Relaxed structures: CuNiO2

In CuNiO2, a fraction x of the Cu atoms was replaced by Ag. Every composition used one cell of 12 atoms with 3 of these sites, and the atoms and the lattice relaxed.

CuNiO2 (C2/m), spin-polarized, relaxed in r2SCAN (VASP):
{"group": "C2/m", "cell": {"a": 5.046, "b": 2.913, "c": 5.873, "beta": 106.66}, "sites": [["Cu", "2a", 0, 0, 0], ["Ni", "2d", 0, 0.5, 0.5], ["O", "4i", 0.107, 0, 0.3223]]}

Cu2AgNi3O6 (C2/m), spin-polarized, relaxed in PBEsol (VASP) (doubtful: it relaxed to a cell whose proportions differ from the given one's by over 8%):
{"group": "C2/m", "cell": {"a": 5.024, "b": 8.657, "c": 5.983, "beta": 105.67}, "sites": [["Ag", "2a", 0, 0, 0], ["Cu", "4g", 0, 0.3294, 0], ["Ni", "2d", 0, 0.5, 0.5], ["Ni", "4h", 0, 0.169, 0.5], ["O", "4i", 0.1216, 0, 0.348], ["O", "8j", 0.1047, 0.331, 0.32]]}

CuAg2Ni3O6 (C2/m), spin-polarized, relaxed in PBEsol (VASP) (doubtful: it relaxed to a cell whose proportions differ from the given one's by over 8%):
{"group": "C2/m", "cell": {"a": 5.02, "b": 8.688, "c": 6.136, "beta": 105.22}, "sites": [["Ag", "4g", 0, 0.1647, 0], ["Cu", "2b", 0, 0.5, 0], ["Ni", "2c", 0, 0, 0.5], ["Ni", "4h", 0, 0.3363, 0.5], ["O", "4i", 0.0979, 0.5, 0.3148], ["O", "8j", 0.121, 0.1639, 0.3455]]}

AgNiO2 (R-3m), spin-polarized, relaxed in r2SCAN (VASP):
{"group": "R-3m", "cell": {"a": 2.925, "c": 18.331}, "sites": [["Ag", "3a", 0, 0, 0], ["Ni", "3b", 0, 0, 0.5], ["O", "6c", 0, 0, 0.1133]]}
